Relaxed structures: HfZr3O8

In HfZr3O8, every O atom was replaced by S or Se. Each began in the structure of HfZr3O8, and the atoms and the lattice relaxed within its symmetry.

HfZr3S8 (P-43m), unstable to distortion according to a learned potential, relaxed in PBE (Quantum ESPRESSO):
{"group": "P-43m", "cell": {"a": 6.284}, "sites": [["Hf", "1a", 0, 0, 0], ["S", "4e", 0.2262, 0.2262, 0.7738], ["S", "4e", 0.289, 0.289, 0.289], ["Zr", "3c", 0, 0.5, 0.5]]}

HfZr3Se8 (P-42m), unstable to distortion according to a learned potential, relaxed in PBE (Quantum ESPRESSO):
{"group": "P-42m", "cell": {"a": 6.605, "c": 6.637}, "sites": [["Hf", "1a", 0, 0, 0], ["Se", "4n", 0.2299, 0.2299, 0.7778], ["Se", "4n", 0.2853, 0.2853, 0.29], ["Zr", "1d", 0.5, 0.5, 0], ["Zr", "2f", 0, 0.5, 0.5]]}
